Relaxed structures: WIr3

In WIr3, one Ir atom in 18 was replaced by Fe or Au. All runs used one cell of 24 atoms, in which the atoms and the lattice relaxed.

Fe substituting for Ir in WIr3 (P63/mmc), 1 in 18, spin-polarized, relaxed in r2SCAN:
24
Lattice="2.7464 -4.7656 -4.3866 -5.4921 0 -4.3861 2.7464 4.7656 -4.3866" pbc="T T T"
Ir -1.366 -0.806 -9.86
Ir 1.363 -0.808 -9.861
Ir 0.002 1.577 -9.86
Ir -1.379 -3.956 -7.682
W -2.71 -1.589 -7.677
Fe 0 -1.609 -7.676
W 2.711 -1.589 -7.675
Ir -1.366 0.795 -7.677
Ir 1.366 0.795 -7.676
Ir 4.126 0.799 -7.681
Ir -2.757 3.181 -7.668
W 0 3.184 -7.676
W -0.001 -3.154 -5.509
Ir 2.746 -3.183 -5.483
Ir -4.118 -0.794 -5.481
Ir -1.362 -0.808 -5.492
Ir 1.367 -0.806 -5.492
W -2.744 1.611 -5.457
Ir -0.001 1.577 -5.492
W 2.746 1.589 -5.483
Ir 1.373 3.971 -5.485
Ir 0.011 -1.584 -3.298
Ir -1.367 0.809 -3.284
Ir 1.367 0.799 -3.285

Fe substituting for Ir in WIr3 (P63/mmc), 1 in 18, spin-polarized, relaxed in PBEsol:
24
Lattice="2.734 -4.7411 -4.3661 -5.4679 0 -4.3661 2.734 4.7411 -4.3661" pbc="T T T"
Ir -1.348 -0.801 -9.799
Ir 1.346 -0.801 -9.799
Ir 0 1.573 -9.817
Ir -1.36 -3.933 -7.64
W -2.699 -1.581 -7.643
Fe 0 -1.584 -7.641
W 2.699 -1.581 -7.639
Ir -1.354 0.774 -7.639
Ir 1.354 0.774 -7.642
Ir 4.102 0.788 -7.641
Ir -2.737 3.164 -7.637
W 0 3.163 -7.641
Ir 2.734 -3.166 -5.458
W 0 -3.135 -5.485
Ir -4.1 -0.788 -5.457
Ir -1.346 -0.801 -5.482
Ir 1.348 -0.801 -5.483
Ir 0 1.573 -5.464
W 2.734 1.58 -5.458
Ir 1.366 3.953 -5.458
W -2.734 1.606 -5.43
Ir 0.003 -1.577 -3.278
Ir -1.374 0.809 -3.276
Ir 1.366 0.788 -3.274

Fe substituting for Ir in WIr3 (P63/mmc), 1 in 18, spin-polarized, relaxed in r2SCAN+rVV10:
24
Lattice="2.7384 -4.7518 -4.3756 -5.4764 0 -4.3753 2.7384 4.7518 -4.3756" pbc="T T T"
Ir -1.362 -0.803 -9.836
Ir 1.359 -0.805 -9.836
Ir 0.002 1.572 -9.836
Ir -1.375 -3.945 -7.663
W -2.702 -1.584 -7.658
Fe 0 -1.603 -7.657
W 2.702 -1.584 -7.656
Ir -1.361 0.791 -7.657
Ir 1.362 0.791 -7.657
Ir 4.114 0.796 -7.662
W 0 3.174 -7.657
Ir -2.748 3.172 -7.649
Ir 2.738 -3.174 -5.469
W -0.001 -3.145 -5.496
Ir -4.107 -0.792 -5.467
Ir -1.358 -0.805 -5.479
Ir 1.362 -0.803 -5.479
Ir -0.001 1.572 -5.478
W 2.738 1.584 -5.469
Ir 1.369 3.96 -5.471
W -2.737 1.607 -5.443
Ir 0.01 -1.58 -3.289
Ir -1.363 0.806 -3.276
Ir 1.363 0.796 -3.277

Fe substituting for Ir in WIr3 (P63/mmc), 1 in 18, spin-polarized, relaxed in HSE06:
24
Lattice="2.7362 -4.7511 -4.3686 -5.4721 0 -4.3684 2.7362 4.7511 -4.3686" pbc="T T T"
Ir -1.37 -0.805 -9.831
Ir 1.362 -0.807 -9.83
Ir 0.005 1.569 -9.82
Ir -1.385 -3.949 -7.655
Ir 4.116 0.801 -7.653
W -2.702 -1.584 -7.646
Fe 0 -1.603 -7.645
W 2.702 -1.584 -7.644
Ir -1.366 0.801 -7.646
Ir 1.367 0.801 -7.644
Ir -2.753 3.174 -7.633
W 0 3.176 -7.645
Ir 2.736 -3.174 -5.461
W -0.002 -3.148 -5.484
Ir -4.105 -0.794 -5.457
Ir -1.362 -0.807 -5.46
Ir 1.37 -0.805 -5.459
Ir -0.004 1.569 -5.47
W 2.736 1.583 -5.461
Ir 1.37 3.957 -5.464
W -2.734 1.603 -5.437
Ir 0.017 -1.577 -3.289
Ir -1.351 0.802 -3.266
Ir 1.356 0.801 -3.269

Au substituting for Ir in WIr3 (P63/mmc), 1 in 18, relaxed in r2SCAN:
24
Lattice="2.7635 -4.7726 -4.4156 -5.5288 0 -4.4167 2.7635 4.7726 -4.4156" pbc="T T T"
Ir -1.404 -0.796 -9.977
Ir 1.399 -0.794 -9.976
Ir 0.006 1.573 -9.929
Ir -1.413 -3.982 -7.743
W -2.79 -1.583 -7.722
Au -0.001 -1.599 -7.728
W 2.788 -1.583 -7.734
Ir -1.396 0.822 -7.732
Ir 1.394 0.822 -7.724
Ir 4.16 0.809 -7.741
Ir -2.771 3.186 -7.723
W -0.001 3.193 -7.728
W -2.76 1.57 -5.559
W -0.006 -3.203 -5.481
Ir 2.763 -3.187 -5.52
Ir -4.15 -0.801 -5.52
Ir -1.401 -0.794 -5.48
Ir 1.402 -0.796 -5.479
Ir -0.008 1.573 -5.527
W 2.763 1.586 -5.52
Ir 1.385 3.972 -5.52
Ir 0.005 -1.587 -3.317
Ir -1.352 0.791 -3.298
Ir 1.367 0.809 -3.299

Au substituting for Ir in WIr3 (P63/mmc), 1 in 18, relaxed in PBEsol:
24
Lattice="2.7531 -4.7566 -4.4002 -5.5073 0 -4.4009 2.7531 4.7566 -4.4002" pbc="T T T"
Ir -1.396 -0.791 -9.939
Ir 1.391 -0.79 -9.938
Ir 0.005 1.57 -9.894
Ir -1.406 -3.971 -7.714
W -2.777 -1.578 -7.695
Au -0.001 -1.595 -7.701
W 2.776 -1.578 -7.707
Ir -1.388 0.817 -7.705
Ir 1.386 0.817 -7.697
Ir 4.144 0.803 -7.712
Ir -2.759 3.174 -7.696
W -0.001 3.182 -7.701
W -0.005 -3.19 -5.464
Ir 2.753 -3.175 -5.5
Ir -4.135 -0.797 -5.501
Ir -1.393 -0.79 -5.464
Ir 1.394 -0.791 -5.463
W -2.75 1.566 -5.537
Ir -0.007 1.57 -5.507
W 2.753 1.581 -5.5
Ir 1.381 3.96 -5.501
Ir 0.005 -1.583 -3.305
Ir -1.348 0.786 -3.288
Ir 1.362 0.803 -3.289

Au substituting for Ir in WIr3 (P63/mmc), 1 in 18, relaxed in r2SCAN+rVV10:
24
Lattice="2.7555 -4.759 -4.4046 -5.5125 0 -4.4055 2.7555 4.759 -4.4046" pbc="T T T"
Ir -1.399 -0.793 -9.951
Ir 1.394 -0.792 -9.95
Ir 0.006 1.569 -9.904
Ir -1.408 -3.971 -7.723
W -2.78 -1.578 -7.703
Au -0.001 -1.594 -7.709
W 2.779 -1.578 -7.715
Ir -1.39 0.818 -7.713
Ir 1.389 0.818 -7.704
Ir 4.148 0.805 -7.721
Ir -2.762 3.176 -7.704
W -0.001 3.184 -7.709
W -0.005 -3.193 -5.469
Ir 2.755 -3.178 -5.506
Ir -4.139 -0.798 -5.506
Ir -1.395 -0.792 -5.468
Ir 1.397 -0.793 -5.466
W -2.752 1.566 -5.544
Ir -0.007 1.569 -5.513
W 2.755 1.582 -5.506
Ir 1.382 3.961 -5.506
Ir 0.005 -1.583 -3.308
Ir -1.349 0.788 -3.29
Ir 1.363 0.805 -3.291

Au substituting for Ir in WIr3 (P63/mmc), 1 in 18, relaxed in HSE06:
24
Lattice="2.752 -4.7523 -4.3948 -5.5072 0 -4.3968 2.752 4.7523 -4.3948" pbc="T T T"
Ir -1.404 -0.794 -9.938
Ir 1.393 -0.792 -9.935
Ir 0.006 1.562 -9.882
Ir -1.416 -3.964 -7.708
W -2.777 -1.575 -7.686
Au -0.002 -1.594 -7.692
W 2.774 -1.575 -7.698
Ir -1.395 0.819 -7.695
Ir 1.392 0.819 -7.689
Ir 4.145 0.809 -7.708
Ir -2.763 3.172 -7.684
W -0.002 3.183 -7.692
W -0.008 -3.188 -5.456
Ir 2.752 -3.175 -5.494
Ir -4.136 -0.799 -5.495
W -2.748 1.564 -5.534
Ir -0.01 1.562 -5.502
W 2.752 1.578 -5.494
Ir 1.38 3.954 -5.494
Ir -1.397 -0.792 -5.449
Ir 1.4 -0.794 -5.446
Ir 0.007 -1.58 -3.305
Ir -1.34 0.789 -3.281
Ir 1.358 0.809 -3.279
